Computed properties of MnWCoNi (Fmmm)

MnWCoNi was modelled from Mn2CoNi (Pmmm; itself made from NiFe by substitution) by replacing 50% of the Mn by W in an ordered pattern.

How was it computed?
VASP relaxed the cell in LDA, with PBE PAW potentials (Mn_pv, Co, Ni, W_sv), a 500 eV cutoff, Gaussian smearing of 0.1 eV. That geometry also served for r2SCAN (our DFT code). A copy was also relaxed with the machine-learned potential MACE-MPA-0.

Computing times, on virtual CPUs of a shared Intel Xeon (Granite Rapids) server
Method | k-points | One run
LDA (VASP) | 9×9×9 | not given
r2SCAN (our DFT code) | 9×9×9 | 3.4 min on 2 CPUs
MACE-MPA-0 | n/a | under 1 s on 1 CPU
One run is the wall time to compute the 8-atom cell from scratch, at fixed geometry with those k-points, plus any analysis of its bands, orbitals and charges, which differs between methods.

The density of states is a broadened average over interpolated bands, and can be 20% or more from the value at the Fermi level itself. The properties listed below are for a state with no moment on Co, Mn or Ni. The formation energy's elemental references include antiferromagnetic fcc Mn.

Where are the atoms?
The crystal is orthorhombic, Fmmm (No. 69), with a = 4.948 Å, b = 7.345 Å, c = 9.914 Å. Its sites are W 8i (0, 0, 0.361); Mn 8i (0, 0, 0.114); Co 8f (1/4, 1/4, 1/4); Ni 8e (1/4, 1/4, 0).

What does the calculation predict?
Method | Formation energy (eV/atom) | Volume per atom (Å³) | Bulk modulus (GPa) | Density of states within 0.4 eV of E_F (states/eV per atom)
LDA | −0.046 | 11.26 | n/a | 1.13
MACE-MPA-0 | −0.024 | 12.27 | 187 | n/a
r2SCAN | n/a | n/a | n/a | 0.98

It has no band gap in LDA, and the states at the Fermi level are mainly Mn d, Co d and Ni d.

What is known of its stability?
At 0 K, MACE-MPA-0 finds no imaginary vibration in a supercell of 64 atoms. Its LDA energy of mixing from Mn2CoNi and W2CoNi in the Pmmm structure is −36 meV/atom.